Relaxed structures: Cu2O

The amount of N in Cu2O was varied, by putting it in place of one O atom in cells of 24 and 12 atoms. In each cell the atoms and the lattice relaxed.

N substituting for O in Cu2O (Pn-3m), 12.5% N, relaxed in PBEsol (VASP):
{"group": "I-43m", "cell": {"a": 8.45}, "sites": [["Cu", "8c", 0.1225, 0.1225, 0.8775], ["Cu", "24g", 0.1248, 0.1248, 0.3738], ["N", "2a", 0, 0, 0], ["O", "6b", 0, 0, 0.5], ["O", "8c", 0.2488, 0.2488, 0.7512]]}

N substituting for O in Cu2O (Pn-3m), 25% N, relaxed in PBEsol (VASP):
{"group": "F-43m", "cell": {"a": 8.438}, "sites": [["Cu", "16e", 0.125, 0.125, 0.125], ["Cu", "16e", 0.1268, 0.1268, 0.6268], ["N", "4d", 0.25, 0.25, 0.75], ["O", "4a", 0, 0, 0], ["O", "4b", 0, 0, 0.5], ["O", "4c", 0.25, 0.25, 0.25]]}
